MnCo2Sn3 (Cmmm)

The starting structure is a calculated one from the Open Quantum Materials Database.

Structure relaxed by PBEsol in the program VASP. Relaxed separately: the machine-learned potential PET-OMat-S and r2SCAN (VASP).

Computing times, on virtual CPUs of a shared Intel Xeon server
Method | k-points | One run
PBEsol (VASP) | 8×8×8 | not given
r2SCAN (VASP) | 8×8×8 | not given
PET-OMat-S | n/a | under 1 s on 1 CPU
PBEsol+DMFT (w2dynamics) | 10×8×8 | 9.8 min on 8 CPUs
One run is the wall time to compute the 6-atom cell from scratch, at fixed geometry with those k-points, plus any analysis of its bands, orbitals and charges, which differs between methods. DMFT's k-points and times are for primitive cells, which can have fewer atoms, and one run covers its bands and all the iterations of its loop.

The formation energy's elemental references include antiferromagnetic fcc Mn. The anisotropy is the energy with the spins across an axis, as a mean over such directions, less that with them along it. Here that axis is the orthorhombic axis of 8.83 Å. It is the spin-orbit part alone, with no dipolar or shape energy, for a perfectly ordered crystal at 0 K, from the magnetic force theorem on a finer k-mesh than the one listed (in the first method, 14×14×15). In tests on 17 metals, PBEsol gave the measured sign for 16, but came within a factor of two for only 10. Bulk MnCo2Sn3 was computed with parallel spins. At its relaxed geometry under PBEsol, the lower of two antiparallel starts ends within 15 meV per magnetic atom, so the true order is left open.

The crystal is orthorhombic (Cmmm). Its primitive cell in extended XYZ format, in Å:
6
Lattice="2.6834 -4.4138 0 2.6834 4.4138 0 0 0 4.3135" pbc="T T T"
Mn 0 0 0
Co 1.342 2.207 0
Co 1.342 -2.207 0
Sn 2.683 0 0
Sn 2.683 -2.872 2.157
Sn 2.683 2.872 2.157

Property | Method and value
Formation energy (eV/atom) | PBEsol gives −0.122, PET-OMat-S gives −0.085
Spin moment per atom (μB) | PBEsol gives 0.53, r2SCAN gives 0.75
Volume per atom (Å³) | PBEsol gives 17.03, PET-OMat-S gives 18.06
Magnetocrystalline anisotropy (positive for an easy axis), in meV/atom | PBEsol gives −0.112

It has no band gap in PBEsol, and the states at the Fermi level are mainly Co d and Mn d. Dynamical mean-field theory (PBEsol+DMFT in w2dynamics; U = 7.3 eV and J = 0.88 eV on Co d; U = 6 eV and J = 0.76 eV on Mn d) describes the paramagnet at 600 K. Such results depend on U and J. The paramagnet is a bad metal, in which d electrons of Mn scatter too strongly to form quasiparticles, so it has no mass enhancement. It has unscreened d moments of up to 2.8 μB.

At 0 K, PET-OMat-S finds no imaginary vibration in a supercell of 48 atoms.